Relaxed structures: TiCu2Ga

In TiCu2Ga, every Ga atom was replaced by Al, Si or Zn. Each began in the structure of TiCu2Ga, and the atoms and the lattice relaxed within its symmetry.

TiCu2Ga (F-43m), relaxed in SOGGA11 (VASP):
{"group": "F-43m", "cell": {"a": 6.153}, "sites": [["Cu", "4a", 0, 0, 0], ["Cu", "4c", 0.25, 0.25, 0.25], ["Ga", "4d", 0.25, 0.25, 0.75], ["Ti", "4b", 0, 0, 0.5]]}

TiCu2Ga (F-43m), relaxed in WC (GPAW):
{"group": "F-43m", "cell": {"a": 5.966}, "sites": [["Cu", "4a", 0, 0, 0], ["Cu", "4c", 0.25, 0.25, 0.25], ["Ga", "4d", 0.25, 0.25, 0.75], ["Ti", "4b", 0, 0, 0.5]]}

TiCu2Ga (F-43m), relaxed in LAK (VASP):
{"group": "F-43m", "cell": {"a": 6.078}, "sites": [["Cu", "4a", 0, 0, 0], ["Cu", "4c", 0.25, 0.25, 0.25], ["Ga", "4d", 0.25, 0.25, 0.75], ["Ti", "4b", 0, 0, 0.5]]}

TiCu2Ga (F-43m), relaxed in HISS (our DFT code):
{"group": "F-43m", "cell": {"a": 5.997}, "sites": [["Cu", "4a", 0, 0, 0], ["Cu", "4c", 0.25, 0.25, 0.25], ["Ga", "4d", 0.25, 0.25, 0.75], ["Ti", "4b", 0, 0, 0.5]]}

TiCu2Ga (F-43m), relaxed in HSE06 (our DFT code):
{"group": "F-43m", "cell": {"a": 6.02}, "sites": [["Cu", "4a", 0, 0, 0], ["Cu", "4c", 0.25, 0.25, 0.25], ["Ga", "4d", 0.25, 0.25, 0.75], ["Ti", "4b", 0, 0, 0.5]]}

TiCu2Al (F-43m), relaxed in PBEsol (our DFT code):
{"group": "F-43m", "cell": {"a": 5.966}, "sites": [["Al", "4d", 0.25, 0.25, 0.75], ["Cu", "4a", 0, 0, 0], ["Cu", "4c", 0.25, 0.25, 0.25], ["Ti", "4b", 0, 0, 0.5]]}

TiCu2Al (F-43m), relaxed in SOGGA11 (VASP):
{"group": "F-43m", "cell": {"a": 6.152}, "sites": [["Al", "4d", 0.25, 0.25, 0.75], ["Cu", "4a", 0, 0, 0], ["Cu", "4c", 0.25, 0.25, 0.25], ["Ti", "4b", 0, 0, 0.5]]}

TiCu2Al (F-43m), relaxed in WC (GPAW):
{"group": "F-43m", "cell": {"a": 5.979}, "sites": [["Al", "4d", 0.25, 0.25, 0.75], ["Cu", "4a", 0, 0, 0], ["Cu", "4c", 0.25, 0.25, 0.25], ["Ti", "4b", 0, 0, 0.5]]}

TiCu2Al (F-43m), relaxed in LAK (VASP):
{"group": "F-43m", "cell": {"a": 6.075}, "sites": [["Al", "4d", 0.25, 0.25, 0.75], ["Cu", "4a", 0, 0, 0], ["Cu", "4c", 0.25, 0.25, 0.25], ["Ti", "4b", 0, 0, 0.5]]}

TiCu2Al (F-43m), relaxed in HISS (our DFT code):
{"group": "F-43m", "cell": {"a": 6.014}, "sites": [["Al", "4d", 0.25, 0.25, 0.75], ["Cu", "4a", 0, 0, 0], ["Cu", "4c", 0.25, 0.25, 0.25], ["Ti", "4b", 0, 0, 0.5]]}

TiCu2Al (F-43m), relaxed in HSE06 (our DFT code):
{"group": "F-43m", "cell": {"a": 6.032}, "sites": [["Al", "4d", 0.25, 0.25, 0.75], ["Cu", "4a", 0, 0, 0], ["Cu", "4c", 0.25, 0.25, 0.25], ["Ti", "4b", 0, 0, 0.5]]}

TiCu2Si (F-43m), relaxed in PBEsol (our DFT code):
{"group": "F-43m", "cell": {"a": 5.889}, "sites": [["Cu", "4a", 0, 0, 0], ["Cu", "4c", 0.25, 0.25, 0.25], ["Si", "4d", 0.25, 0.25, 0.75], ["Ti", "4b", 0, 0, 0.5]]}

TiCu2Si (F-43m), relaxed in WC (GPAW):
{"group": "F-43m", "cell": {"a": 5.906}, "sites": [["Cu", "4a", 0, 0, 0], ["Cu", "4c", 0.25, 0.25, 0.25], ["Si", "4d", 0.25, 0.25, 0.75], ["Ti", "4b", 0, 0, 0.5]]}

TiCu2Si (F-43m), relaxed in LAK (VASP):
{"group": "F-43m", "cell": {"a": 5.991}, "sites": [["Cu", "4a", 0, 0, 0], ["Cu", "4c", 0.25, 0.25, 0.25], ["Si", "4d", 0.25, 0.25, 0.75], ["Ti", "4b", 0, 0, 0.5]]}

TiCu2Si (F-43m), relaxed in HISS (our DFT code):
{"group": "F-43m", "cell": {"a": 5.925}, "sites": [["Cu", "4a", 0, 0, 0], ["Cu", "4c", 0.25, 0.25, 0.25], ["Si", "4d", 0.25, 0.25, 0.75], ["Ti", "4b", 0, 0, 0.5]]}

TiCu2Si (F-43m), relaxed in HSE06 (our DFT code):
{"group": "F-43m", "cell": {"a": 5.946}, "sites": [["Cu", "4a", 0, 0, 0], ["Cu", "4c", 0.25, 0.25, 0.25], ["Si", "4d", 0.25, 0.25, 0.75], ["Ti", "4b", 0, 0, 0.5]]}

TiCu2Zn (F-43m), relaxed in PBEsol (our DFT code):
{"group": "F-43m", "cell": {"a": 5.904}, "sites": [["Cu", "4a", 0, 0, 0], ["Cu", "4c", 0.25, 0.25, 0.25], ["Ti", "4b", 0, 0, 0.5], ["Zn", "4d", 0.25, 0.25, 0.75]]}

TiCu2Zn (F-43m), relaxed in WC (GPAW):
{"group": "F-43m", "cell": {"a": 5.917}, "sites": [["Cu", "4a", 0, 0, 0], ["Cu", "4c", 0.25, 0.25, 0.25], ["Ti", "4b", 0, 0, 0.5], ["Zn", "4d", 0.25, 0.25, 0.75]]}

TiCu2Zn (F-43m), relaxed in LAK (VASP):
{"group": "F-43m", "cell": {"a": 6.037}, "sites": [["Cu", "4a", 0, 0, 0], ["Cu", "4c", 0.25, 0.25, 0.25], ["Ti", "4b", 0, 0, 0.5], ["Zn", "4d", 0.25, 0.25, 0.75]]}

TiCu2Zn (F-43m), relaxed in HISS (our DFT code):
{"group": "F-43m", "cell": {"a": 5.96}, "sites": [["Cu", "4a", 0, 0, 0], ["Cu", "4c", 0.25, 0.25, 0.25], ["Ti", "4b", 0, 0, 0.5], ["Zn", "4d", 0.25, 0.25, 0.75]]}

TiCu2Zn (F-43m), relaxed in HSE06 (our DFT code):
{"group": "F-43m", "cell": {"a": 5.982}, "sites": [["Cu", "4a", 0, 0, 0], ["Cu", "4c", 0.25, 0.25, 0.25], ["Ti", "4b", 0, 0, 0.5], ["Zn", "4d", 0.25, 0.25, 0.75]]}

TiCu2Al (F-43m), held on the lattice of TiCu2Ga, relaxed in r2SCAN (our DFT code):
{"group": "F-43m", "cell": {"a": 5.98}, "sites": [["Al", "4d", 0.25, 0.25, 0.75], ["Cu", "4a", 0, 0, 0], ["Cu", "4c", 0.25, 0.25, 0.25], ["Ti", "4b", 0, 0, 0.5]]}

TiCu2Al (F-43m), held on the lattice of TiCu2Ga, relaxed in PBEsol (our DFT code):
{"group": "F-43m", "cell": {"a": 5.949}, "sites": [["Al", "4d", 0.25, 0.25, 0.75], ["Cu", "4a", 0, 0, 0], ["Cu", "4c", 0.25, 0.25, 0.25], ["Ti", "4b", 0, 0, 0.5]]}

TiCu2Al (F-43m), held on the lattice of TiCu2Ga, relaxed in WC (GPAW):
{"group": "F-43m", "cell": {"a": 5.966}, "sites": [["Al", "4d", 0.25, 0.25, 0.75], ["Cu", "4a", 0, 0, 0], ["Cu", "4c", 0.25, 0.25, 0.25], ["Ti", "4b", 0, 0, 0.5]]}

TiCu2Al (F-43m), held on the lattice of TiCu2Ga, relaxed in LAK (VASP):
{"group": "F-43m", "cell": {"a": 6.078}, "sites": [["Al", "4d", 0.25, 0.25, 0.75], ["Cu", "4a", 0, 0, 0], ["Cu", "4c", 0.25, 0.25, 0.25], ["Ti", "4b", 0, 0, 0.5]]}

TiCu2Al (F-43m), held on the lattice of TiCu2Ga, relaxed in HISS (our DFT code):
{"group": "F-43m", "cell": {"a": 5.997}, "sites": [["Al", "4d", 0.25, 0.25, 0.75], ["Cu", "4a", 0, 0, 0], ["Cu", "4c", 0.25, 0.25, 0.25], ["Ti", "4b", 0, 0, 0.5]]}

TiCu2Al (F-43m), held on the lattice of TiCu2Ga, relaxed in HSE06 (our DFT code):
{"group": "F-43m", "cell": {"a": 6.02}, "sites": [["Al", "4d", 0.25, 0.25, 0.75], ["Cu", "4a", 0, 0, 0], ["Cu", "4c", 0.25, 0.25, 0.25], ["Ti", "4b", 0, 0, 0.5]]}
